Crystal record: HfNb2CN2 (C2/c)

HfNb2CN2 was modelled from HfNb2CN2 (Immm; itself made from NbN by substitution) by rearranging the Nb and Hf atoms into a pattern of space group C2/c.

We optimised the atoms and lattice with plane-wave PBEsol in VASP, keeping the symmetry. For comparison we relaxed it with the machine-learned potential PET-OMat-S.

Computing times, on virtual CPUs of a shared server
Method | k-points | One run
PBEsol (VASP) | 7×7×6 | 2.7 min on 4 CPUs
PET-OMat-S | n/a | under 1 s on 1 CPU
One run is the wall time to compute the 12-atom cell from scratch, at fixed geometry with those k-points, plus any analysis of its bands, orbitals and charges, which differs between methods.

The density of states is a broadened average over interpolated bands, and can be 20% or more from the value at the Fermi level itself. The formation energy's elemental references include diamond-cubic C.

The crystal is monoclinic (C2/c). Its primitive cell in POSCAR format:
HfNb2CN2
1.0
-1.5699 -2.2027 -4.7669
1.5699 2.2027 -4.7669
3.1474 -4.4106 0
C N Nb Hf
2 4 4 2
Direct
0 0 0
0.5 0.5 0.5
0.174 0.1656 0.498
0.6656 0.674 0.002
0.3344 0.326 0.998
0.826 0.8344 0.502
0.4014 0.9014 0.75
0.5986 0.0986 0.25
0.7478 0.2478 0.75
0.2522 0.7522 0.25
0.9168 0.4168 0.25
0.0832 0.5832 0.75

Property | PBEsol | PET-OMat-S
Formation energy (eV/atom) | −1.286 | −1.107
Volume per atom (Å³) | 11.01 | 11.49
Density of states within 0.4 eV of E_F (states/eV per atom) | 0.34 | n/a

It has no band gap in PBEsol, and the states at the Fermi level are mainly Nb d.

At 0 K, PET-OMat-S finds it unstable, with imaginary vibration at the zone centre (down to 106i cm⁻¹). In PBEsol another ordering, of space group C2/m, lies 5 meV/atom lower.